Relaxed structures: YFe3

The amount of Co in YFe3 was varied, by putting it in place of one Fe atom (site 1 of 3) in cells of 36 and 12 atoms. In each cell the atoms and the lattice relaxed.

YFe3 (R-3m), spin-polarized, relaxed in PBEsol:
{"group": "R-3m", "cell": {"a": 4.982, "c": 23.822}, "sites": [["Fe", "3b", 0, 0, 0.5], ["Fe", "6c", 0, 0, 0.3327], ["Fe", "18h", 0.0001, 0.5001, 0.0809], ["Y", "3a", 0, 0, 0], ["Y", "6c", 0, 0, 0.1419]]}

Co substituting for Fe (site 1 of 3) in YFe3 (R-3m), 3.7% Co, spin-polarized, relaxed in PBEsol:
36
Lattice="-7.9365 -1.4362 2.4949 0.0011 4.3111 -7.4798 0.0009 -8.6348 -0.0073" pbc="T T T"
Fe -1.927 -2.162 -6.229
Fe -1.931 2.157 -6.239
Y -4.554 -5.758 -4.995
Fe -1.928 -4.322 -4.992
Fe -3.971 -2.884 -4.988
Fe -6.008 -1.443 -4.988
Fe -7.92 -0.003 -4.988
Y -3.379 -0.003 -4.986
Y 0 -0.005 -4.99
Fe -0.014 2.874 -4.987
Fe -6.005 -3.6 -3.744
Fe -1.931 -2.167 -3.742
Fe -6.006 0.717 -3.741
Fe -1.926 2.153 -3.745
Fe -6.005 -5.758 -2.496
Fe -7.92 -4.32 -2.498
Y -3.372 -4.33 -2.491
Y -4.557 -1.444 -2.493
Fe -0.013 -1.441 -2.495
Fe -1.926 -0.006 -2.499
Fe -3.976 1.437 -2.493
Co -1.936 -6.477 -1.254
Fe -6.008 -3.6 -1.247
Fe -1.93 -2.159 -1.249
Fe -6.008 0.719 -1.244
Y -3.371 -8.624 -0.013
Y -7.932 -5.758 -0.002
Y -4.551 -5.755 -0.004
Fe -0.014 -5.754 -0.001
Fe -1.929 -4.311 0.002
Fe -3.972 -2.874 -0.001
Fe -6.007 -1.437 -0.002
Fe -7.923 -0.002 -0.002
Fe -6.002 -7.912 1.241
Fe -6.006 -3.596 1.246
Y -7.932 -10.069 2.486

Co substituting for Fe (site 1 of 3) in YFe3 (R-3m), 11.1% Co, spin-polarized, relaxed in PBEsol:
12
Lattice="-0.0013 4.3168 2.5041 0.0013 -0.0102 -4.9905 -7.959 -1.431 2.4944" pbc="T T T"
Fe -1.938 -0.004 -2.494
Fe -6.019 0.717 -1.244
Co -1.951 2.151 -1.247
Fe -7.945 -0.002 -0.004
Y -3.375 0.002 0.003
Y -7.952 2.875 0.007
Y -4.565 2.875 0.006
Fe -0.017 2.877 0.01
Fe -6.016 0.722 1.25
Fe -1.94 2.159 1.254
Fe -3.996 1.444 2.5
Fe -6.02 2.881 2.503
